Relaxed structures: SiGe

Films of SiGe with (110) faces were cut to different thicknesses. Hydrogen caps every broken bond. The in-plane lattice was held at the bulk's, and all atoms relaxed.

The (110) surface of SiGe (F-43m), 4.0 Å film, hydrogen-capped, relaxed in r2SCAN (VASP):
8
Lattice="5.5443 0 0 0 3.9204 0 0 0 17.5317" pbc="T T F"
H 4.995 0 6.589
H 1.892 1.96 6.568
Si 4.137 0 7.807
Ge 2.786 1.96 7.818
Ge 0.014 0 9.714
Si 1.364 1.96 9.724
H 2.222 1.96 10.943
H 4.664 0 10.964

The (110) surface of SiGe (F-43m), 9.9 Å film, hydrogen-capped, relaxed in r2SCAN (VASP):
14
Lattice="5.5443 0 0 0 3.9204 0 0 0 23.4842" pbc="T T F"
H 5 0 6.632
H 1.896 1.96 6.6
Si 4.141 0 7.851
Ge 2.786 1.96 7.856
Ge 5.541 0 9.787
Si 1.38 1.96 9.788
Si 4.154 0 11.742
Ge 2.768 1.96 11.742
Ge 5.541 0 13.697
Si 1.38 1.96 13.697
Si 4.141 0 15.633
Ge 2.786 1.96 15.628
H 5 0 16.852
H 1.896 1.96 16.884

The (110) surface of SiGe (F-43m), 15.9 Å film, hydrogen-capped, relaxed in r2SCAN (VASP):
20
Lattice="5.5443 0 0 0 3.9204 0 0 0 29.4368" pbc="T T F"
H 1.898 1.96 6.641
H 5 0 6.671
Si 4.142 0 7.891
Ge 2.788 1.96 7.897
Ge 5.543 0 9.828
Si 1.381 1.96 9.828
Si 4.155 0 11.782
Ge 2.77 1.96 11.783
Ge 5.542 0 13.739
Si 1.382 1.96 13.74
Si 4.154 0 15.697
Ge 2.77 1.96 15.697
Ge 5.542 0 17.653
Si 1.383 1.96 17.655
Si 4.153 0 19.609
Ge 2.771 1.96 19.609
Ge 0.015 0 21.54
Si 1.37 1.96 21.546
H 4.67 0 22.796
H 2.228 1.96 22.766

The (110) surface of SiGe (F-43m), 21.8 Å film, hydrogen-capped, relaxed in r2SCAN (VASP):
26
Lattice="5.5443 0 0 0 3.9204 0 0 0 35.3893" pbc="T T F"
H 5.004 0 6.7
H 1.899 1.96 6.667
Si 4.144 0 7.918
Ge 2.789 1.96 7.923
Ge -0.001 0 9.856
Si 1.382 1.96 9.856
Si 4.156 0 11.813
Ge 2.77 1.96 11.814
Ge 5.541 0 13.774
Si 1.383 1.96 13.773
Si 4.154 0 15.734
Ge 2.769 1.96 15.734
Ge 5.541 0 17.695
Si 1.382 1.96 17.695
Si 4.154 0 19.655
Ge 2.769 1.96 19.655
Ge 5.541 0 21.616
Si 1.383 1.96 21.616
Si 4.156 0 23.576
Ge 2.77 1.96 23.576
Ge -0.001 0 25.533
Si 1.382 1.96 25.533
Si 4.144 0 27.471
Ge 2.789 1.96 27.466
H 5.004 0 28.69
H 1.899 1.96 28.722
